SnGeTe3 (P3)

SnGeTe3 was built from Ge2Te3 (P-31m) by replacing 50% of the Ge by Si in an ordered pattern, then replacing Si by Sn.

The geometry is from r2SCAN+rVV10 (our DFT code, 500 eV cutoff) under symmetry constraints. Single-point runs followed with the hybrid HSE06 (our DFT code) and LDA (Quantum ESPRESSO). Values from rVV10 (our DFT code) follow a separate relaxation.

Computing times, on virtual CPUs of a shared AMD EPYC server
Method | k-points | One run
r2SCAN+rVV10 (our DFT code) | 5×5×4 | 46 s on 2 CPUs
rVV10 (our DFT code) | 5×5×4 | 62 s on 1 CPU
LDA (Quantum ESPRESSO) | 5×5×4 | not given
r2SCAN (GPAW) | 5×5×4 | not given
HSE06 (our DFT code) | 5×5×4 | 2.8 min on 6 CPUs
One run is the wall time to compute the 10-atom cell from scratch, at fixed geometry with those k-points, plus any analysis of its bands, orbitals and charges, which differs between methods.

HSE06 tends to make a metal's bands too wide and its moments too large, so a GGA is often nearer to measurement. The density of states is a broadened average over interpolated bands, and can be 20% or more from the value at the Fermi level itself.

Formation energy (eV/atom): r2SCAN+rVV10 gives −0.105, rVV10 gives −0.086
Volume per atom (Å³): r2SCAN+rVV10 gives 31.98, rVV10 gives 33.18
Bulk modulus (GPa): rVV10 gives 30
Density of states within 0.4 eV of E_F (states/eV per atom): r2SCAN+rVV10 gives 0.31, HSE06 gives 0.25, rVV10 gives 0.46, LDA gives 0.38
Shear modulus (GPa): rVV10 gives 9

It has no band gap in r2SCAN+rVV10, and the states at the Fermi level are mainly Te p. It has none in HSE06 either.

At 0 K, r2SCAN+rVV10 finds no imaginary vibration at the zone centre.

The crystal is trigonal (P3). Its primitive cell in extended XYZ format, in Å:
10
Lattice="-3.5679 6.1798 0 -3.5679 -6.1798 0 0 0 7.252" pbc="T T T"
Sn -3.568 -2.06 7.201
Sn 0 0 1.308
Ge -3.568 2.06 0.024
Ge 0 0 5.972
Te -1.352 2.295 1.97
Te -2.352 4.006 5.281
Te -4.879 3.861 1.97
Te -5.861 2.14 5.281
Te -4.472 0.024 1.97
Te -2.491 0.034 5.281